Relaxed structures: NbMo3Se5Te3

The amount of As in NbMo3Se5Te3 was varied, by putting it in place of one Se atom (site 4 of 5) in cells of 36 and 12 atoms. In each cell the atoms and the lattice relaxed.

As substituting for Se (site 4 of 5) in NbMo3Se5Te3 (P3m1), 20% As, spin-polarized, relaxed in rev-vdW-DF2 (VASP):
12
Lattice="3.4303 0 0 -1.7152 2.9707 0 0 0 26.2844" pbc="T T T"
Se 1.715 0.99 1.265
Nb 0 1.98 2.92
Te 1.715 0.99 4.889
Te 0 1.98 8.32
Mo 1.715 0.99 10.196
Se 0 1.98 11.804
Se 1.715 0.99 14.834
Mo 0 1.98 16.435
Te 1.715 0.99 18.318
As 0 1.98 21.289
Mo 1.715 0.99 22.9
Se 0 1.98 24.537
